Relaxed structures: Ni2Ge

The crystal structure of Ni2Ge was changed from Pnma to P-62m or P4/nmm. The composition was held, and the atoms and the lattice relaxed within each structure's symmetry.

Ni2Ge (Pnma), relaxed in r2SCAN (VASP):
{"group": "Pnma", "cell": {"a": 5.108, "b": 3.782, "c": 7.186}, "sites": [["Ge", "4c", 0.2131, 0.25, 0.1134], ["Ni", "4c", 0.0438, 0.25, 0.7932], ["Ni", "4c", 0.1704, 0.25, 0.4394]]}

Ni2Ge (P-62m), relaxed in r2SCAN (VASP):
{"group": "P-62m", "cell": {"a": 6.477, "c": 2.897}, "sites": [["Ge", "1a", 0, 0, 0], ["Ge", "2d", "1/3", "2/3", 0.5], ["Ni", "3f", 0, 0.6233, 0], ["Ni", "3g", 0, 0.2865, 0.5]]}

Ni2Ge (P-62m), relaxed in PBEsol (VASP):
{"group": "P-62m", "cell": {"a": 6.5, "c": 2.849}, "sites": [["Ge", "1a", 0, 0, 0], ["Ge", "2d", "1/3", "2/3", 0.5], ["Ni", "3f", 0, 0.6256, 0], ["Ni", "3g", 0, 0.2893, 0.5]]}

Ni2Ge (P4/nmm), unstable to distortion according to a learned potential, relaxed in r2SCAN (VASP):
{"group": "P4/nmm", "origin": 2, "cell": {"a": 3.49, "c": 5.962}, "sites": [["Ge", "2c", 0.25, 0.25, 0.266], ["Ni", "2a", 0.25, 0.75, 0], ["Ni", "2c", 0.25, 0.25, 0.6515]]}

Ni2Ge (P4/nmm), unstable to distortion according to a learned potential, relaxed in PBEsol (VASP):
{"group": "P4/nmm", "origin": 2, "cell": {"a": 3.475, "c": 5.955}, "sites": [["Ge", "2c", 0.25, 0.25, 0.2675], ["Ni", "2a", 0.25, 0.75, 0], ["Ni", "2c", 0.25, 0.25, 0.6529]]}
